Relaxed structures: BeZnSi2P4

In BeZnSi2P4, every Zn atom was replaced by Mg, Cd or Hg. Each began in the structure of BeZnSi2P4, and the atoms and the lattice relaxed within its symmetry.

BeZnSi2P4 (I-4), relaxed in HSE06 (VASP):
{"group": "I-4", "cell": {"a": 5.239, "c": 10.344}, "sites": [["Be", "2a", 0, 0, 0], ["P", "8g", 0.2357, 0.2533, 0.1191], ["Si", "2b", 0, 0, 0.5], ["Si", "2c", 0, 0.5, 0.25], ["Zn", "2d", 0, 0.5, 0.75]]}

BeHgSi2P4 (I-4), relaxed in PBEsol (our DFT code):
{"group": "I-4", "cell": {"a": 5.331, "c": 10.454}, "sites": [["Be", "2a", 0, 0, 0], ["Hg", "2d", 0, 0.5, 0.75], ["P", "8g", 0.2246, 0.2632, 0.1141], ["Si", "2b", 0, 0, 0.5], ["Si", "2c", 0, 0.5, 0.25]]}

BeHgSi2P4 (I-4), relaxed in HSE06 (VASP):
{"group": "I-4", "cell": {"a": 5.349, "c": 10.466}, "sites": [["Be", "2a", 0, 0, 0], ["Hg", "2d", 0, 0.5, 0.75], ["P", "8g", 0.2249, 0.2662, 0.1142], ["Si", "2b", 0, 0, 0.5], ["Si", "2c", 0, 0.5, 0.25]]}

BeCdSi2P4 (I-4), held on the lattice of BeZnSi2P4, relaxed in r2SCAN (our DFT code):
{"group": "I-4", "cell": {"a": 5.242, "c": 10.357}, "sites": [["Be", "2a", 0, 0, 0], ["Cd", "2d", 0, 0.5, 0.75], ["P", "8g", 0.2239, 0.2642, 0.1137], ["Si", "2b", 0, 0, 0.5], ["Si", "2c", 0, 0.5, 0.25]]}

BeCdSi2P4 (I-4), held on the lattice of BeZnSi2P4, relaxed in PBEsol (our DFT code):
{"group": "I-4", "cell": {"a": 5.218, "c": 10.325}, "sites": [["Be", "2a", 0, 0, 0], ["Cd", "2d", 0, 0.5, 0.75], ["P", "8g", 0.2233, 0.2615, 0.1134], ["Si", "2b", 0, 0, 0.5], ["Si", "2c", 0, 0.5, 0.25]]}

BeCdSi2P4 (I-4), held on the lattice of BeZnSi2P4, relaxed in HSE06 (VASP):
{"group": "I-4", "cell": {"a": 5.239, "c": 10.344}, "sites": [["Be", "2a", 0, 0, 0], ["Cd", "2d", 0, 0.5, 0.75], ["P", "8g", 0.2232, 0.2648, 0.1134], ["Si", "2b", 0, 0, 0.5], ["Si", "2c", 0, 0.5, 0.25]]}
